Crystal record: Au4Cu3Li (I4/mmm)

Au4Cu3Li was modelled from Au4Cu3Zn (I4/mmm) by replacing Zn by Li. Relaxed with PBEsol (GPAW) in place of PBEsol (our DFT code), this cell has proportions that differ by 3%, so its geometry is uncertain.

Method
Our DFT code relaxed the cell in PBEsol, with our DFT code's soft PAW datasets, plane waves to 420 eV, Gaussian smearing of 0.1 eV. A copy was also relaxed with the hybrid HSE06 (our DFT code), the machine-learned potential MACE-MPA-0 and r2SCAN (our DFT code).

Computing times, on virtual CPUs of a shared AMD EPYC server
Method | k-points | One run
PBEsol (our DFT code) | 9×9×9 | 53 s on 1 CPU
r2SCAN (our DFT code) | 9×9×9 | 46 s on 1 CPU
HSE06 (our DFT code) | 7×7×7 | 52 s on 8 CPUs
MACE-MPA-0 | n/a | under 1 s on 1 CPU
One run is the wall time to compute the 8-atom cell from scratch, at fixed geometry with those k-points, plus any analysis of its bands, orbitals and charges, which differs between methods.

PBEsol: This metal's shear constants change too much with the k-mesh or smearing to give. HSE06 tends to make a metal's bands too wide and its moments too large, so a GGA is often nearer to measurement. The density of states is a broadened average over interpolated bands, and can be 20% or more from the value at the Fermi level itself.

Properties
Property | PBEsol | HSE06 | MACE-MPA-0 | r2SCAN
Formation energy (eV/atom) | −0.178 | −0.200 | −0.179 | −0.184
Volume per atom (Å³) | 14.23 | 14.82 | 15.14 | 14.55
Bulk modulus (GPa) | 143 | 119 | 108 | 131
Density of states at E_F (states/eV per atom) | 0.27 | 0.20 | n/a | 0.27
Highest phonon at Γ (cm⁻¹) | 407 | 375 | 364 | 390

It has no band gap in PBEsol. It has none in HSE06 either. Local-orbital vdW-DF in the program SIESTA has no result, as it relaxes the parent to another structure.

Stability
At 0 K, PBEsol finds no imaginary vibration at the zone centre, though MACE-MPA-0 finds a vibration that is very soft or unstable.

Structure
data_Au4Cu3Li
_symmetry_space_group_name_H-M 'I4/mmm'
_symmetry_Int_Tables_number 139
_cell_length_a 3.963
_cell_length_b 3.963
_cell_length_c 14.493
_cell_angle_alpha 90
_cell_angle_beta 90
_cell_angle_gamma 90
loop_
_atom_site_label
_atom_site_fract_x
_atom_site_fract_y
_atom_site_fract_z
Cu1 0 0 0
Cu2 0 0 0.2493
Li1 0 0 0.5
Au1 0 0.5 0.1251